Relaxed structures: InGa3Se3S

Sheets with different numbers of (001) layers were taken from layered InGa3Se3S, stacked as in the bulk. Indices refer to the conventional cell of the ordered crystal (Pm). Each sheet stands free in vacuum, and its atoms and in-plane lattice relaxed.

InGa3Se3S (Pm), relaxed in HSE06+D3 (VASP):
{"group": "Pm", "cell": {"a": 6.557, "b": 3.782, "c": 16.461, "beta": 90.12}, "sites": [["Ga", "1a", 0.1706, 0, 0.4193], ["Ga", "1a", 0.4947, 0, 0.9131], ["Ga", "1b", 0.6579, 0.5, 0.5797], ["Ga", "1b", 0.6626, 0.5, 0.4293], ["Ga", "1b", 0.9958, 0.5, 0.074], ["Ga", "1b", 0.9998, 0.5, 0.9231], ["In", "1a", 0.1771, 0, 0.5771], ["In", "1a", 0.5049, 0, 0.0705], ["S", "1a", 0.1596, 0, 0.8613], ["S", "1b", 0.3504, 0.5, 0.6492], ["Se", "1a", 0.1543, 0, 0.1448], ["Se", "1a", 0.8216, 0, 0.6496], ["Se", "1a", 0.8282, 0, 0.3587], ["Se", "1b", 0.3383, 0.5, 0.3512], ["Se", "1b", 0.6692, 0.5, 0.8467], ["Se", "1b", 0.6819, 0.5, 0.1523]]}

InGa3Se3S (Pm), relaxed in rVV10 (our DFT code):
{"group": "Pm", "cell": {"a": 6.7, "b": 3.866, "c": 16.115, "beta": 90.13}, "sites": [["Ga", "1a", 0.1705, 0, 0.4163], ["Ga", "1a", 0.4934, 0, 0.9098], ["Ga", "1b", 0.001, 0.5, 0.9204], ["Ga", "1b", 0.6578, 0.5, 0.5828], ["Ga", "1b", 0.6626, 0.5, 0.4274], ["Ga", "1b", 0.997, 0.5, 0.0765], ["In", "1a", 0.1771, 0, 0.5799], ["In", "1a", 0.5038, 0, 0.0728], ["S", "1a", 0.1597, 0, 0.8551], ["S", "1b", 0.3506, 0.5, 0.6551], ["Se", "1a", 0.154, 0, 0.1511], ["Se", "1a", 0.8216, 0, 0.6556], ["Se", "1a", 0.8278, 0, 0.3533], ["Se", "1b", 0.3384, 0.5, 0.3451], ["Se", "1b", 0.669, 0.5, 0.841], ["Se", "1b", 0.6823, 0.5, 0.1578]]}

InGa3Se3S (Pm), relaxed in r2SCAN+D3(BJ) (our DFT code):
{"group": "Pm", "cell": {"a": 6.547, "b": 3.776, "c": 16.203, "beta": 90.09}, "sites": [["Ga", "1a", 0.1709, 0, 0.4179], ["Ga", "1a", 0.4945, 0, 0.9116], ["Ga", "1b", 0.6575, 0.5, 0.5808], ["Ga", "1b", 0.6622, 0.5, 0.4291], ["Ga", "1b", 0.9956, 0.5, 0.075], ["Ga", "1b", 0, 0.5, 0.9227], ["In", "1a", 0.1777, 0, 0.5775], ["In", "1a", 0.5048, 0, 0.0707], ["S", "1a", 0.1593, 0, 0.8591], ["S", "1b", 0.3503, 0.5, 0.6521], ["Se", "1a", 0.1541, 0, 0.147], ["Se", "1a", 0.8217, 0, 0.6515], ["Se", "1a", 0.8279, 0, 0.3571], ["Se", "1b", 0.3388, 0.5, 0.3488], ["Se", "1b", 0.6697, 0.5, 0.8445], ["Se", "1b", 0.6816, 0.5, 0.1546]]}

A sheet of InGa3Se3S (Pm), 1 layer, relaxed in HSE06+D3 (VASP):
8
Lattice="6.5458 0 0 0 3.7732 0 0 0 18.1038" pbc="T T F"
Se 4.453 1.887 6.52
Se 1.01 0 6.66
Ga 6.508 1.887 7.82
In 3.31 0 7.886
Ga 6.54 1.887 10.306
Ga 3.25 0 10.48
S 1.05 0 11.323
Se 4.388 1.887 11.594

A sheet of InGa3Se3S (Pm), 1 layer, relaxed in rVV10 (our DFT code):
8
Lattice="6.6734 0 0 0 3.8479 0 0 0 18.1038" pbc="T T F"
Se 4.541 1.924 6.477
Se 1.03 0 6.616
Ga 6.637 1.924 7.801
In 3.373 0 7.877
Ga 6.669 1.924 10.315
Ga 3.311 0 10.503
S 1.07 0 11.357
Se 4.474 1.924 11.642

A sheet of InGa3Se3S (Pm), 2 layers, relaxed in HSE06+D3 (VASP):
16
Lattice="6.538 0 0 0 3.7706 0 0 0 26.0955" pbc="T T F"
Se 4.453 1.885 6.399
Se 1.011 0 6.529
Ga 6.51 1.885 7.695
In 3.305 0 7.761
Ga 0.002 1.885 10.181
Ga 3.243 0 10.353
S 1.051 0 11.207
Se 4.386 1.885 11.455
Se 5.38 0 14.751
S 2.299 1.885 14.763
Ga 4.315 1.885 15.909
In 1.166 0 15.952
Ga 4.349 1.885 18.387
Ga 1.131 0 18.551
Se 5.433 0 19.562
Se 2.231 1.885 19.68

A sheet of InGa3Se3S (Pm), 2 layers, relaxed in rVV10 (our DFT code):
16
Lattice="6.6894 0 0 0 3.8593 0 0 0 26.0955" pbc="T T F"
Se 4.557 1.93 6.482
Se 1.029 0 6.6
Ga 6.664 1.93 7.795
In 3.372 0 7.863
Ga 0.006 1.93 10.312
Ga 3.306 0 10.488
S 1.072 0 11.368
Se 4.482 1.93 11.603
Se 5.507 0 14.596
S 2.36 1.93 14.61
In 1.197 0 15.818
Ga 4.418 1.93 15.778
Ga 4.453 1.93 18.283
Ga 1.16 0 18.454
Se 5.561 0 19.483
Se 2.286 1.93 19.603

A sheet of InGa3Se3S (Pm), 2 layers, relaxed in r2SCAN+D3(BJ) (our DFT code):
16
Lattice="6.5465 0 0 0 3.7758 0 0 0 26.0955" pbc="T T F"
Se 4.456 1.888 6.502
Se 1.009 0 6.635
Ga 6.514 1.888 7.796
In 3.307 0 7.871
Ga 0 1.888 10.266
Ga 3.242 0 10.448
S 1.047 0 11.299
Se 4.39 1.888 11.539
Se 5.39 0 14.669
S 2.308 1.888 14.665
Ga 4.321 1.888 15.818
In 1.176 0 15.867
Ga 4.354 1.888 18.279
Ga 1.137 0 18.453
Se 5.442 0 19.451
Se 2.237 1.888 19.577
